Relaxed structures: GaAl4P5

Films of GaAl4P5 with (100) faces were cut to different thicknesses. Each has the bulk's composition, and bare surfaces. Indices refer to the conventional cell of the ordered crystal (I-4). On the cubic axes of the simpler crystal in which Al and Ga aren't told apart, (100) is of the type {310}. The in-plane lattice was held at the bulk's, and all atoms relaxed.

GaAl4P5 (I-4), relaxed in PBEsol (VASP):
{"group": "I-4", "cell": {"a": 8.641, "c": 5.465}, "sites": [["Al", "8g", 0.1, 0.7003, 0.0001], ["Ga", "2b", 0, 0, 0.5], ["P", "2c", 0, 0.5, 0.25], ["P", "8g", 0.0998, 0.1997, 0.7492]]}

The (100) surface of GaAl4P5 (I-4), 4.3 Å film, relaxed in PBEsol (VASP):
10
Lattice="8.6406 0 0 0 5.4649 0 0 0 16.4611" pbc="T T F"
P 3.044 0.974 6.514
P 6.021 4.136 7.026
Al 2.194 2.715 7.71
Al 1.52 0.138 8.05
P 0 1.947 8.231
Ga 4.32 5.352 8.231
Al 7.121 0.138 8.411
Al 6.446 2.715 8.751
P 2.619 4.136 9.435
P 5.597 0.974 9.947

The (100) surface of GaAl4P5 (I-4), 8.6 Å film, relaxed in PBEsol (VASP):
20
Lattice="8.6406 0 0 0 5.4649 0 0 0 20.7814" pbc="T T F"
P 3.643 1.162 6.449
P 5.961 4.059 7.162
Al 5.892 0.945 7.535
Ga 3.799 4.672 7.641
Al 1.949 2.062 7.768
P 8.355 1.488 8.188
Al 6.902 3.182 9.155
P 2.272 3.935 9.185
P 5.269 1.58 9.776
Al 0.655 0.14 9.952
Al 3.665 2.872 10.83
P 7.692 4.313 11.006
Al 6.059 0.45 11.626
P 2.048 1.203 11.597
P 4.606 4.22 12.593
Al 2.371 4.794 13.013
Ga 0.522 1.94 13.141
Al 7.069 3.677 13.246
P 7 1.327 13.62
P 0.678 3.895 14.332

The (100) surface of GaAl4P5 (I-4), 13.0 Å film, relaxed in PBEsol (VASP):
30
Lattice="8.6406 0 0 0 5.4649 0 0 0 25.1017" pbc="T T F"
P 3.677 1.183 6.485
P 5.963 4.005 7.199
Ga 3.776 4.608 7.517
Al 5.845 0.855 7.691
Al 1.901 2.036 7.74
P 8.319 1.416 8.137
P 2.264 3.938 9.081
Al 6.902 3.074 9.176
Al 0.678 0.125 9.894
P 5.294 1.498 9.964
Al 3.501 2.813 10.776
P 7.77 4.241 10.965
P 1.742 1.44 11.582
Al 6.047 0.141 11.744
Ga 0 2.738 12.551
P 4.32 4.194 12.551
Al 2.594 0.141 13.357
P 6.898 1.44 13.519
P 0.87 4.241 14.137
Al 5.139 2.813 14.325
P 3.346 1.498 15.137
Al 7.963 0.125 15.208
Al 1.738 3.074 15.926
P 6.377 3.938 16.02
P 0.322 1.416 16.965
Al 2.795 0.855 17.41
Al 6.739 2.036 17.361
Ga 4.865 4.608 17.584
P 2.678 4.005 17.903
P 4.964 1.183 18.617

The (100) surface of GaAl4P5 (I-4), 17.3 Å film, relaxed in PBEsol (VASP):
40
Lattice="8.6406 0 0 0 5.4649 0 0 0 29.4221" pbc="T T F"
P 3.67 1.143 6.478
P 5.968 3.985 7.219
Ga 3.785 4.588 7.548
Al 5.849 0.846 7.672
Al 1.898 2.017 7.722
P 8.323 1.402 8.141
P 2.248 3.909 9.084
Al 6.917 3.057 9.195
Al 0.678 0.118 9.907
P 5.297 1.477 9.938
Al 3.49 2.758 10.759
P 7.783 4.235 10.988
P 1.743 1.4 11.626
Al 6.036 0.135 11.725
P 4.303 4.163 12.497
Ga 0.05 2.768 12.587
Al 2.564 0.032 13.381
P 6.932 1.461 13.455
Al 5.174 2.816 14.253
P 0.873 4.143 14.325
P 3.448 1.411 15.097
Al 7.787 0.083 15.169
Al 1.757 2.764 16.041
P 6.029 4.193 15.967
Ga 4.271 0.036 16.835
P 0.017 1.43 16.926
Al 6.925 2.867 17.698
P 2.577 4.132 17.796
P 5.178 1.503 18.435
Al 0.83 0.026 18.663
Al 3.643 2.85 19.515
P 7.664 4.21 19.484
Al 6.044 0.325 20.227
P 2.072 1.176 20.338
P 4.638 4.134 21.281
Al 7.112 3.578 21.75
Al 2.422 4.749 21.7
Ga 0.535 1.855 21.874
P 6.992 1.252 22.203
P 0.651 3.875 22.944
